Relaxed structures: SiO2

A uniaxial stress strained SiO2 along [001]. Positive strain is tensile. The atoms and the rest of the lattice relaxed, so that the only stress is the imposed one.

SiO2 (C2221), -2% uniaxial strain along [001], relaxed in PBE (ABINIT):
{"group": "C222_1", "cell": {"a": 5.012, "b": 8.957, "c": 8.229}, "sites": [["O", "4a", 0.1805, 0.5, 0.5], ["O", "4b", 0, 0.344, 0.25], ["O", "8c", 0.1575, 0.277, 0.9513], ["Si", "8c", 0.0895, 0.3357, 0.4379]]}

SiO2 (C2221), -1% uniaxial strain along [001], relaxed in PBE (ABINIT):
{"group": "C222_1", "cell": {"a": 5.03, "b": 8.932, "c": 8.313}, "sites": [["O", "4a", 0.172, 0.5, 0.5], ["O", "4b", 0, 0.3435, 0.25], ["O", "8c", 0.1706, 0.2791, 0.9557], ["Si", "8c", 0.0807, 0.3356, 0.4376]]}

SiO2 (C2221), +1% uniaxial strain along [001], relaxed in PBE (ABINIT):
{"group": "C222_1", "cell": {"a": 5.068, "b": 8.874, "c": 8.48}, "sites": [["O", "4a", 0.1499, 0.5, 0.5], ["O", "4b", 0, 0.3419, 0.25], ["O", "8c", 0.2045, 0.2843, 0.9674], ["Si", "8c", 0.0585, 0.3352, 0.4371]]}

SiO2 (C2221), +2% uniaxial strain along [001], relaxed in PBE (ABINIT):
{"group": "C222_1", "cell": {"a": 5.088, "b": 8.846, "c": 8.564}, "sites": [["O", "4a", 0.1326, 0.5, 0.5], ["O", "4b", 0, 0.3401, 0.25], ["O", "8c", 0.2288, 0.2872, 0.9762], ["Si", "8c", 0.0424, 0.3348, 0.4369]]}

SiO2 (C2221), +2% uniaxial strain along [001], other dimensions held, relaxed in PBE (ABINIT):
{"group": "C222_1", "cell": {"a": 5.048, "b": 8.904, "c": 8.564}, "sites": [["O", "4a", 0.1374, 0.5, 0.5], ["O", "4b", 0, 0.342, 0.25], ["O", "8c", 0.2221, 0.2862, 0.9733], ["Si", "8c", 0.0471, 0.3356, 0.4367]]}
